Relaxed structures: La3Pd4

In La3Pd4, one La atom in 12 was replaced by Ba or Pr. All runs used one cell of 28 atoms, in which the atoms and the lattice relaxed.

Ba substituting for La in La3Pd4 (R-3), 1 in 12, relaxed in r2SCAN:
28
Lattice="7.0707 -4.0566 3.8663 -7.0595 -4.0217 3.8821 0.0245 -8.1025 -3.8988" pbc="T T T"
Pd -0.127 -8.126 -1.004
Pd 2.424 -10.895 0.295
Pd -3.543 -8.777 0.319
Pd 1.117 -4.546 0.257
La -0.837 -10.662 0.525
Ba 2.632 -7.578 0.507
La -1.784 -6.037 0.542
La 4.421 -12.666 1.399
La -6.167 -9.599 1.364
La 1.783 -1.998 1.4
Pd -3.425 -11.431 1.468
Pd 4.786 -9.498 1.612
Pd -1.125 -3.389 1.653
Pd -0.134 -8.113 1.958
Pd 1.21 -12.812 2.221
Pd -4.639 -6.724 2.227
Pd 3.585 -4.688 2.29
La -1.724 -14.142 2.454
La 6.21 -6.593 2.475
La -4.418 -3.555 2.487
La 1.782 -10.111 3.31
La -2.678 -8.596 3.34
La 0.927 -5.571 3.305
Pd -1.02 -11.483 3.545
Pd 3.629 -7.34 3.638
Pd -2.35 -5.423 3.551
Pd 7.043 -4.063 3.863
Pd -0.025 -8.081 4.836

Ba substituting for La in La3Pd4 (R-3), 1 in 12, relaxed in PBEsol:
28
Lattice="6.9476 -3.9829 3.8247 -6.9424 -3.9572 3.8418 0.0196 -7.9636 -3.8574" pbc="T T T"
Pd -0.146 -7.981 -0.99
Pd 2.371 -10.695 0.301
Pd -3.448 -8.615 0.331
Pd 1.107 -4.483 0.274
La -0.805 -10.494 0.518
Ba 2.574 -7.437 0.502
La -1.77 -5.933 0.534
La 4.325 -12.475 1.38
La -6.065 -9.436 1.357
La 1.76 -1.94 1.39
Pd -3.377 -11.245 1.46
Pd 4.714 -9.347 1.577
Pd -1.107 -3.305 1.622
Pd -0.152 -7.977 1.935
Pd 1.189 -12.61 2.216
Pd -4.573 -6.599 2.216
Pd 3.535 -4.604 2.271
La -1.723 -13.894 2.432
La 6.116 -6.49 2.442
La -4.353 -3.487 2.461
La 1.764 -9.916 3.269
La -2.654 -8.481 3.31
La 0.897 -5.478 3.268
Pd -1.011 -11.259 3.49
Pd -2.286 -5.342 3.497
Pd 3.552 -7.232 3.576
Pd 6.9 -3.984 3.822
Pd -0.051 -7.944 4.786
